Relaxed structures: Sc4Se3Te3

Shear strain was applied to Sc4Se3Te3 between [010] and [001]. The strain is the decrease of the right angle between them, in hundredths of a radian. Indices refer to the conventional cell of the ordered crystal (C2). Only the atoms relaxed in the strained cells.

Sc4Se3Te3 (C2), relaxed in PBEsol (Quantum ESPRESSO) (doubtful):
{"group": "C2", "cell": {"a": 11.428, "b": 6.761, "c": 6.948, "beta": 110.8}, "sites": [["Sc", "4c", 0.1543, 0.6779, 0.9261], ["Sc", "4c", 0.1619, 0.3124, 0.3982], ["Se", "2a", 0, 0.4223, 0], ["Se", "4c", 0.1832, 0.9705, 0.2206], ["Te", "2b", 0, 0.5781, 0.5], ["Te", "4c", 0.1537, 0.039, 0.7139]]}

Sc4Se3Te3 (C2), relaxed in MS2 (VASP):
{"group": "C2", "cell": {"a": 12.247, "b": 6.798, "c": 7.022, "beta": 112.64}, "sites": [["Sc", "4c", 0.1555, 0.6754, 0.9209], ["Sc", "4c", 0.1604, 0.3169, 0.3917], ["Se", "2a", 0, 0.4391, 0], ["Se", "4c", 0.1912, 0.9752, 0.2217], ["Te", "2b", 0, 0.5603, 0.5], ["Te", "4c", 0.1606, 0.0327, 0.7077]]}

Sc4Se3Te3 (C2), +1.2% shear strain between [010] and [001], relaxed in PBEsol (Quantum ESPRESSO):
10
Lattice="-3.3924 -2.066 5.3378 3.3673 -2.0254 5.3377 0.0418 6.9474 0.0182" pbc="T T T"
Te 0.288 4.331 1.662
Se -0.195 0.785 1.955
Sc -1.251 2.781 3.617
Sc 1.198 -0.888 3.691
Se -0.537 -2.044 5.329
Te 0.535 1.427 5.359
Sc 1.223 3.769 7.001
Sc -1.266 0.042 7.07
Se -0.187 2.077 8.729
Te 0.255 -1.474 9.047

Sc4Se3Te3 (C2), +2.4% shear strain between [010] and [001], relaxed in PBEsol (Quantum ESPRESSO):
10
Lattice="-3.4048 -2.0863 5.3377 3.3549 -2.0051 5.3377 0.0835 6.9474 0.0182" pbc="T T T"
Te 0.313 4.331 1.67
Se -0.189 0.788 1.949
Sc -1.235 2.765 3.614
Sc 1.193 -0.875 3.69
Se -0.549 -2.043 5.32
Te 0.543 1.427 5.371
Sc 1.243 3.78 7.001
Sc -1.265 0.026 7.066
Se -0.174 2.08 8.725
Te 0.247 -1.473 9.054

Sc4Se3Te3 (C2), +3.6% shear strain between [010] and [001], relaxed in PBEsol (Quantum ESPRESSO) (doubtful):
10
Lattice="-3.4171 -2.1065 5.3377 3.3426 -1.9848 5.3378 0.1252 6.9474 0.0182" pbc="T T T"
Te 0.337 4.331 1.679
Se -0.183 0.791 1.942
Sc -1.219 2.749 3.61
Sc 1.188 -0.862 3.688
Se -0.56 -2.041 5.311
Te 0.551 1.426 5.383
Sc 1.262 3.79 7.001
Sc -1.263 0.01 7.063
Se -0.161 2.084 8.721
Te 0.238 -1.472 9.061

Sc4Se3Te3 (C2), +3.6% shear strain between [010] and [001], relaxed in MS2 (VASP):
10
Lattice="-3.4521 -2.2166 5.6158 3.3772 -2.0938 5.6141 0.1264 7.0138 -0.0979" pbc="T T T"
Te 0.301 4.295 1.757
Se -0.161 0.748 2.089
Sc -1.214 2.721 3.753
Sc 1.195 -0.915 3.868
Se -0.495 -2.149 5.585
Te 0.492 1.348 5.603
Sc 1.268 3.695 7.257
Sc -1.259 -0.113 7.366
Se -0.138 1.972 8.999
Te 0.205 -1.591 9.432
